Tetragonal MgTlP from first principles

This crystal was derived from MgTlSb (P4/nmm) by replacing Sb by P.

Method
VASP relaxed the cell in r2SCAN, with PBE PAW potentials (Mg, P, Tl_d), a 450 eV cutoff, Gaussian smearing of 0.02 eV. A copy was also relaxed with PBEsol (VASP), the machine-learned potential PET-OMAD-S and LDA (GPAW).

Computing times, on virtual CPUs of a shared Intel Xeon server
Method | k-points | One run
r2SCAN (VASP) | 6×6×4 | not given
r2SCAN (GPAW) | 6×6×4 | 3.3 min on 4 CPUs
PBEsol (VASP) | 6×6×4 | not given
LDA (GPAW) | 6×6×4 | 79 s on 2 CPUs
MVS (VASP) | 6×6×4 | not given
PET-OMAD-S | n/a | under 1 s on 1 CPU
One run is the wall time to compute the 6-atom cell from scratch, at fixed geometry with those k-points, plus any analysis of its bands, orbitals and charges, which differs between methods.

A machine-learned potential finds that this structure, once disturbed, distorts and gains at least 8 meV per atom. Relaxed with r2SCAN (GPAW) in place of r2SCAN (VASP), this cell has proportions that differ by 3%, so its geometry is uncertain. Spin-orbit coupling is left out of the properties listed below, though the crystal holds Tl. The formation energy's elemental references include orthorhombic P.

Structure
The crystal is tetragonal (P4/nmm). Its primitive cell in extended XYZ format, in Å:
6
Lattice="4.4533 0 0 0 4.4533 0 0 0 7.2654" pbc="T T T"
Mg 0 0 0
Mg 2.227 2.227 0
P 2.227 0 5.898
P 0 2.227 1.367
Tl 2.227 0 2.669
Tl 0 2.227 4.597

Properties
Property | Method and value
Band gap (eV) | r2SCAN gives 0.00, LDA gives 0.10
Formation energy (eV/atom) | r2SCAN gives −0.368, PBEsol gives −0.282, PET-OMAD-S gives −0.288, LDA gives −0.283
Volume per atom (Å³) | r2SCAN gives 24.01, PBEsol gives 22.85, PET-OMAD-S gives 23.16, LDA gives 21.85
Highest TO phonon at Γ (cm⁻¹) | PBEsol gives 296, PET-OMAD-S gives 301

It has no band gap in r2SCAN.

Stability
At 0 K, PBEsol finds it unstable against strain, though local-orbital LDA in the program SIESTA finds no imaginary vibration at the zone centre.